Relaxed structures: YBi

Films of YBi with (001) faces were cut to different thicknesses. Each has the bulk's composition, and bare surfaces. The in-plane lattice was held at the bulk's, and all atoms relaxed.

The (001) surface of YBi (Fm-3m), 9.5 Å film, relaxed in PBE (VASP):
6
Lattice="4.4769 0 0 0 4.4769 0 0 0 19.3253" pbc="T T F"
Bi 2.238 2.238 6.375
Y 0 0 6.623
Bi 0 0 9.663
Y 2.238 2.238 9.663
Y 0 0 12.702
Bi 2.238 2.238 12.95

The (001) surface of YBi (Fm-3m), 12.7 Å film, relaxed in PBE (VASP):
8
Lattice="4.4769 0 0 0 4.4769 0 0 0 22.488" pbc="T T F"
Bi 2.238 2.238 6.327
Y 0 0 6.672
Y 2.238 2.238 9.583
Bi 0 0 9.74
Bi 2.238 2.238 12.748
Y 0 0 12.905
Y 2.238 2.238 15.816
Bi 0 0 16.161

The (001) surface of YBi (Fm-3m), 15.8 Å film, relaxed in PBE (VASP):
10
Lattice="4.4769 0 0 0 4.4769 0 0 0 25.6507" pbc="T T F"
Bi 2.238 2.238 6.345
Y 0 0 6.641
Y 2.238 2.238 9.627
Bi 0 0 9.694
Y 0 0 12.825
Bi 2.238 2.238 12.825
Bi 0 0 15.957
Y 2.238 2.238 16.023
Y 0 0 19.009
Bi 2.238 2.238 19.306

The (001) surface of YBi (Fm-3m), 19.0 Å film, relaxed in PBE (VASP):
12
Lattice="4.4769 0 0 0 4.4769 0 0 0 28.8134" pbc="T T F"
Bi 2.238 2.238 6.33
Y 0 0 6.652
Y 2.238 2.238 9.605
Bi 0 0 9.711
Bi 2.238 2.238 12.784
Y 0 0 12.866
Y 2.238 2.238 15.947
Bi 0 0 16.029
Bi 2.238 2.238 19.102
Y 0 0 19.208
Y 2.238 2.238 22.161
Bi 0 0 22.483
